Relaxed structures: Cs2TaNbO6

Biaxial strain was applied to Cs2TaNbO6 in the (001) plane. Positive strain is tensile. Indices refer to the conventional cell of the ordered crystal (Pmm2). On the tetragonal axes of the simpler crystal in which Nb and Ta aren't told apart, (001) is of the type {001}. The atoms and the rest of the lattice relaxed, so that the only stress is the imposed one.

Cs2TaNbO6 (Pmm2), relaxed in r2SCAN (VASP):
{"group": "Pmm2", "cell": {"a": 3.832, "b": 7.667, "c": 6.164}, "sites": [["Cs", "2h", 0.5, 0.2499, 0.5716], ["Nb", "1b", 0, 0.5, 0.0589], ["O", "1a", 0, 0, 0.3521], ["O", "1b", 0, 0.5, 0.3474], ["O", "1c", 0.5, 0, 0.9785], ["O", "1d", 0.5, 0.5, 0.9749], ["O", "2g", 0, 0.2495, 0.977], ["Ta", "1a", 0, 0, 0.0605]]}

Cs2TaNbO6 (Pmm2), relaxed in WC (SIESTA):
{"group": "Pmm2", "cell": {"a": 3.829, "b": 7.658, "c": 5.985}, "sites": [["Cs", "2h", 0.5, 0.2496, 0.5697], ["Nb", "1b", 0, 0.5, 0.0579], ["O", "1a", 0, 0, 0.3605], ["O", "1b", 0, 0.5, 0.3572], ["O", "1c", 0.5, 0, 0.9767], ["O", "1d", 0.5, 0.5, 0.9709], ["O", "2g", 0, 0.249, 0.9735], ["Ta", "1a", 0, 0, 0.0599]]}

Cs2TaNbO6 (Pmm2), -1.2% biaxial strain in the (001) plane, relaxed in r2SCAN (VASP):
{"group": "Pmm2", "cell": {"a": 3.786, "b": 7.575, "c": 6.269}, "sites": [["Cs", "2h", 0.5, 0.25, 0.5755], ["Nb", "1b", 0, 0.5, 0.0612], ["O", "1a", 0, 0, 0.3497], ["O", "1b", 0, 0.5, 0.3457], ["O", "1c", 0.5, 0, 0.9762], ["O", "1d", 0.5, 0.5, 0.9735], ["O", "2g", 0, 0.2496, 0.975], ["Ta", "1a", 0, 0, 0.0623]]}

Cs2TaNbO6 (Pmm2), -1.2% biaxial strain in the (001) plane, relaxed in PBE (Quantum ESPRESSO):
{"group": "Pmm2", "cell": {"a": 3.809, "b": 7.618, "c": 6.333}, "sites": [["Cs", "2h", 0.5, 0.2499, 0.576], ["Nb", "1b", 0, 0.5, 0.0612], ["O", "1a", 0, 0, 0.3491], ["O", "1b", 0, 0.5, 0.3442], ["O", "1c", 0.5, 0, 0.9768], ["O", "1d", 0.5, 0.5, 0.9738], ["O", "2g", 0, 0.2496, 0.975], ["Ta", "1a", 0, 0, 0.0626]]}

Cs2TaNbO6 (Pmm2), -1.2% biaxial strain in the (001) plane, relaxed in WC (SIESTA):
{"group": "Pmm2", "cell": {"a": 3.783, "b": 7.566, "c": 6.1}, "sites": [["Cs", "2h", 0.5, 0.2496, 0.5744], ["Nb", "1b", 0, 0.5, 0.0602], ["O", "1a", 0, 0, 0.3578], ["O", "1b", 0, 0.5, 0.3546], ["O", "1c", 0.5, 0, 0.9745], ["O", "1d", 0.5, 0.5, 0.9687], ["O", "2g", 0, 0.249, 0.9714], ["Ta", "1a", 0, 0, 0.0622]]}

Cs2TaNbO6 (Pmm2), -2.4% biaxial strain in the (001) plane, relaxed in r2SCAN (VASP):
{"group": "Pmm2", "cell": {"a": 3.74, "b": 7.483, "c": 6.367}, "sites": [["Cs", "2h", 0.5, 0.25, 0.579], ["Nb", "1b", 0, 0.5, 0.0635], ["O", "1a", 0, 0, 0.3477], ["O", "1b", 0, 0.5, 0.3444], ["O", "1c", 0.5, 0, 0.9737], ["O", "1d", 0.5, 0.5, 0.9721], ["O", "2g", 0, 0.2498, 0.9731], ["Ta", "1a", 0, 0, 0.0641]]}

Cs2TaNbO6 (Pmm2), -2.4% biaxial strain in the (001) plane, relaxed in PBE (Quantum ESPRESSO):
{"group": "Pmm2", "cell": {"a": 3.763, "b": 7.525, "c": 6.423}, "sites": [["Cs", "2h", 0.5, 0.2499, 0.579], ["Nb", "1b", 0, 0.5, 0.0635], ["O", "1a", 0, 0, 0.3475], ["O", "1b", 0, 0.5, 0.3433], ["O", "1c", 0.5, 0, 0.9743], ["O", "1d", 0.5, 0.5, 0.9724], ["O", "2g", 0, 0.2497, 0.9731], ["Ta", "1a", 0, 0, 0.0644]]}

Cs2TaNbO6 (Pmm2), -2.4% biaxial strain in the (001) plane, relaxed in WC (SIESTA):
{"group": "Pmm2", "cell": {"a": 3.737, "b": 7.474, "c": 6.206}, "sites": [["Cs", "2h", 0.5, 0.2496, 0.5784], ["Nb", "1b", 0, 0.5, 0.0627], ["O", "1a", 0, 0, 0.3555], ["O", "1b", 0, 0.5, 0.3527], ["O", "1c", 0.5, 0, 0.972], ["O", "1d", 0.5, 0.5, 0.9668], ["O", "2g", 0, 0.2491, 0.9693], ["Ta", "1a", 0, 0, 0.0643]]}

Cs2TaNbO6 (Pmm2), -3.6% biaxial strain in the (001) plane, relaxed in r2SCAN (VASP):
{"group": "Pmm2", "cell": {"a": 3.694, "b": 7.391, "c": 6.458}, "sites": [["Cs", "2h", 0.5, 0.25, 0.582], ["Nb", "1b", 0, 0.5, 0.0658], ["O", "1a", 0, 0, 0.3462], ["O", "1b", 0, 0.5, 0.3435], ["O", "1c", 0.5, 0, 0.9712], ["O", "1d", 0.5, 0.5, 0.9706], ["O", "2g", 0, 0.25, 0.9711], ["Ta", "1a", 0, 0, 0.0659]]}

Cs2TaNbO6 (Pmm2), -3.6% biaxial strain in the (001) plane, relaxed in PBE (Quantum ESPRESSO):
{"group": "Pmm2", "cell": {"a": 3.717, "b": 7.433, "c": 6.508}, "sites": [["Cs", "2h", 0.5, 0.25, 0.5816], ["Nb", "1b", 0, 0.5, 0.0659], ["O", "1a", 0, 0, 0.3462], ["O", "1b", 0, 0.5, 0.3428], ["O", "1c", 0.5, 0, 0.9718], ["O", "1d", 0.5, 0.5, 0.971], ["O", "2g", 0, 0.2499, 0.9712], ["Ta", "1a", 0, 0, 0.0662]]}

Cs2TaNbO6 (Pmm2), -3.6% biaxial strain in the (001) plane, relaxed in WC (SIESTA):
{"group": "Pmm2", "cell": {"a": 3.691, "b": 7.382, "c": 6.302}, "sites": [["Cs", "2h", 0.5, 0.2497, 0.5817], ["Nb", "1b", 0, 0.5, 0.0653], ["O", "1a", 0, 0, 0.3535], ["O", "1b", 0, 0.5, 0.3516], ["O", "1c", 0.5, 0, 0.9694], ["O", "1d", 0.5, 0.5, 0.9655], ["O", "2g", 0, 0.2493, 0.9674], ["Ta", "1a", 0, 0, 0.0662]]}

Cs2TaNbO6 (Pmm2), -3.6% biaxial strain in the (001) plane, other dimensions held, relaxed in r2SCAN (VASP):
{"group": "Pmm2", "cell": {"a": 3.694, "b": 7.391, "c": 6.165}, "sites": [["Cs", "2h", 0.5, 0.2502, 0.5775], ["Nb", "1b", 0, 0.5, 0.0648], ["O", "1a", 0, 0, 0.3569], ["O", "1b", 0, 0.5, 0.3543], ["O", "1c", 0.5, 0, 0.9685], ["O", "1d", 0.5, 0.5, 0.9684], ["O", "2g", 0, 0.25, 0.9686], ["Ta", "1a", 0, 0, 0.0646]]}

Cs2TaNbO6 (Pmm2), -3.6% biaxial strain in the (001) plane, other dimensions held, relaxed in PBE (Quantum ESPRESSO):
{"group": "Pmm2", "cell": {"a": 3.717, "b": 7.433, "c": 6.238}, "sites": [["Cs", "2h", 0.5, 0.2502, 0.5783], ["Nb", "1b", 0, 0.5, 0.0649], ["O", "1a", 0, 0, 0.3559], ["O", "1b", 0, 0.5, 0.3525], ["O", "1c", 0.5, 0, 0.969], ["O", "1d", 0.5, 0.5, 0.9687], ["O", "2g", 0, 0.25, 0.9686], ["Ta", "1a", 0, 0, 0.065]]}

Cs2TaNbO6 (Pmm2), -3.6% biaxial strain in the (001) plane, other dimensions held, relaxed in WC (SIESTA):
{"group": "Pmm2", "cell": {"a": 3.691, "b": 7.382, "c": 5.986}, "sites": [["Cs", "2h", 0.5, 0.2499, 0.5754], ["Nb", "1b", 0, 0.5, 0.0643], ["O", "1a", 0, 0, 0.3659], ["O", "1b", 0, 0.5, 0.3642], ["O", "1c", 0.5, 0, 0.9666], ["O", "1d", 0.5, 0.5, 0.9633], ["O", "2g", 0, 0.2494, 0.9648], ["Ta", "1a", 0, 0, 0.0649]]}
